Relaxed structures: La3Rh9P2

One point defect at a time was put into La3Rh9P2: P vacancy; Rh-on-P antisite; La vacancy (site 2 of 2). The perfect cell has 28 atoms. Its lattice was held, and the atoms relaxed.

La3Rh9P2 (P-3m1), relaxed in r2SCAN:
{"group": "P-3m1", "cell": {"a": 6.154, "c": 7.414}, "sites": [["La", "1a", 0, 0, 0], ["La", "2d", "1/3", "2/3", 0.3371], ["P", "2d", "1/3", "2/3", 0.7971], ["Rh", "3e", 0, 0.5, 0], ["Rh", "6i", 0.1503, 0.3005, 0.6549]]}

La3Rh9P2 (P-3m1), relaxed in PBEsol:
{"group": "P-3m1", "cell": {"a": 6.109, "c": 7.341}, "sites": [["La", "1a", 0, 0, 0], ["La", "2d", "1/3", "2/3", 0.3375], ["P", "2d", "1/3", "2/3", 0.7967], ["Rh", "3e", 0, 0.5, 0], ["Rh", "6i", 0.1496, 0.2992, 0.6548]]}

A neutral P vacancy in La3Rh9P2 (P-3m1), 28-atom cell, relaxed in r2SCAN:
27
Lattice="6.154 0 0 -3.077 5.3295 0 0 0 14.8279" pbc="T T T"
La 0 0 0.018
Rh 3.077 0.049 0.001
Rh 1.581 2.64 0.001
Rh 4.573 2.64 0.001
P 3.077 1.777 1.618
La 0 3.553 2.6
Rh 1.38 0.797 2.719
Rh 4.774 0.797 2.719
Rh 3.077 3.736 2.719
Rh 0 1.822 4.989
La 3.077 1.777 5.017
Rh -1.499 4.419 4.989
Rh 1.499 4.419 4.989
La 0 0 7.32
Rh -1.422 2.732 7.31
Rh 1.422 2.732 7.31
Rh 0 5.195 7.31
P 3.077 1.777 8.584
La 0 3.553 9.849
Rh 1.439 0.831 9.88
Rh 4.715 0.831 9.88
Rh 3.077 3.667 9.88
Rh 0 1.623 12.228
Rh -1.672 4.518 12.228
Rh 1.672 4.518 12.228
La 3.077 1.777 12.267
P 0 3.553 13.375

A neutral P vacancy in La3Rh9P2 (P-3m1), 28-atom cell, relaxed in PBEsol:
27
Lattice="6.1089 0 0 -3.0544 5.2904 0 0 0 14.6817" pbc="T T T"
La 0 0 0.024
Rh 3.054 0.044 0.006
Rh 1.565 2.623 0.006
Rh 4.543 2.623 0.006
P 3.054 1.763 1.605
La 0 3.527 2.572
Rh 1.364 0.788 2.695
Rh 4.745 0.788 2.695
Rh 3.054 3.715 2.695
Rh 0 1.809 4.939
Rh -1.488 4.386 4.939
Rh 1.488 4.386 4.939
La 3.054 1.763 4.966
La 0 0 7.247
Rh -1.406 2.715 7.235
Rh 1.406 2.715 7.235
Rh 0 5.15 7.235
P 3.054 1.763 8.496
Rh 1.423 0.822 9.785
Rh 4.685 0.822 9.785
La 0 3.527 9.752
Rh 3.054 3.647 9.785
Rh 0 1.603 12.102
La 3.054 1.763 12.147
Rh -1.667 4.489 12.102
Rh 1.667 4.489 12.102
P 0 3.527 13.237

A neutral Rh-on-P antisite in La3Rh9P2 (P-3m1), 28-atom cell, relaxed in r2SCAN:
28
Lattice="6.154 0 0 -3.077 5.3295 0 0 0 14.8279" pbc="T T T"
P 3.077 1.777 1.467
Rh 1.385 0.8 2.439
Rh 4.769 0.8 2.439
La 0 3.553 2.408
Rh 3.077 3.73 2.439
Rh 0 1.461 4.623
Rh -1.812 4.599 4.623
Rh 1.812 4.599 4.623
La 3.077 1.777 5.073
Rh 0 3.553 5.742
La 0 0 7.408
Rh -1.432 2.726 7.727
Rh 1.432 2.726 7.727
Rh 0 5.207 7.727
P 3.077 1.777 8.929
Rh 1.379 0.796 10.017
Rh 4.775 0.796 10.017
Rh 3.077 3.737 10.017
La 0 3.553 10.075
Rh 0 1.586 12.311
La 3.077 1.777 12.314
Rh -1.704 4.537 12.311
Rh 1.704 4.537 12.311
P 0 3.553 13.32
La 0 0 14.775
Rh 3.077 0.005 14.796
Rh 1.543 2.662 14.796
Rh 4.611 2.662 14.796

A neutral Rh-on-P antisite in La3Rh9P2 (P-3m1), 28-atom cell, relaxed in PBEsol:
28
Lattice="6.1089 0 0 -3.0544 5.2904 0 0 0 14.6817" pbc="T T T"
P 3.054 1.763 1.448
Rh 1.37 0.791 2.417
Rh 4.739 0.791 2.417
La 0 3.527 2.392
Rh 3.054 3.709 2.417
Rh 0 1.45 4.582
Rh -1.799 4.565 4.582
Rh 1.799 4.565 4.582
La 3.054 1.763 5.02
Rh 0 3.527 5.684
La 0 0 7.331
Rh -1.422 2.706 7.646
Rh 1.422 2.706 7.646
Rh 0 5.169 7.646
P 3.054 1.763 8.85
Rh 1.362 0.786 9.919
Rh 4.747 0.786 9.919
Rh 3.054 3.718 9.919
La 0 3.527 9.977
Rh 0 1.566 12.187
La 3.054 1.763 12.19
Rh -1.698 4.508 12.187
Rh 1.698 4.508 12.187
P 0 3.527 13.179
La 0 0 14.633
Rh 3.054 0.001 14.649
Rh 1.528 2.645 14.649
Rh 4.58 2.645 14.649

A neutral La vacancy (site 2 of 2) in La3Rh9P2 (P-3m1), 28-atom cell, relaxed in r2SCAN:
27
Lattice="6.154 0 0 -3.077 5.3295 0 0 0 14.8279" pbc="T T T"
La 0 0 -0.001
Rh 3.077 0.012 0.1
Rh 1.549 2.659 0.1
Rh 4.605 2.659 0.1
P 3.077 1.777 1.616
Rh 1.344 0.776 2.568
Rh 4.81 0.776 2.568
Rh 3.077 3.778 2.568
Rh 0 1.597 4.72
Rh -1.694 4.531 4.72
Rh 1.694 4.531 4.72
La 3.077 1.777 4.875
P 0 3.553 5.8
La 0 0 7.391
Rh -1.51 2.681 7.381
Rh 1.51 2.681 7.381
Rh 0 5.296 7.381
P 3.077 1.777 8.858
La 0 3.553 9.917
Rh 1.403 0.81 9.98
Rh 4.751 0.81 9.98
Rh 3.077 3.71 9.98
Rh 0 1.633 12.291
Rh -1.663 4.513 12.291
Rh 1.663 4.513 12.291
La 3.077 1.777 12.401
P 0 3.553 13.453

A neutral La vacancy (site 2 of 2) in La3Rh9P2 (P-3m1), 28-atom cell, relaxed in PBEsol:
27
Lattice="6.1089 0 0 -3.0544 5.2904 0 0 0 14.6817" pbc="T T T"
La 0 0 -0.001
Rh 3.054 0.007 0.097
Rh 1.534 2.642 0.097
Rh 4.575 2.642 0.097
P 3.054 1.763 1.598
Rh 1.329 0.767 2.537
Rh 4.78 0.767 2.537
Rh 3.054 3.755 2.537
Rh 0 1.577 4.685
Rh -1.689 4.502 4.685
Rh 1.689 4.502 4.685
La 3.054 1.763 4.825
P 0 3.527 5.746
La 0 0 7.317
Rh -1.502 2.66 7.31
Rh 1.502 2.66 7.31
Rh 0 5.261 7.31
P 3.054 1.763 8.778
La 0 3.527 9.818
Rh 1.384 0.799 9.884
Rh 4.725 0.799 9.884
Rh 3.054 3.692 9.884
Rh 0 1.61 12.165
Rh -1.66 4.485 12.165
Rh 1.66 4.485 12.165
La 3.054 1.763 12.278
P 0 3.527 13.308
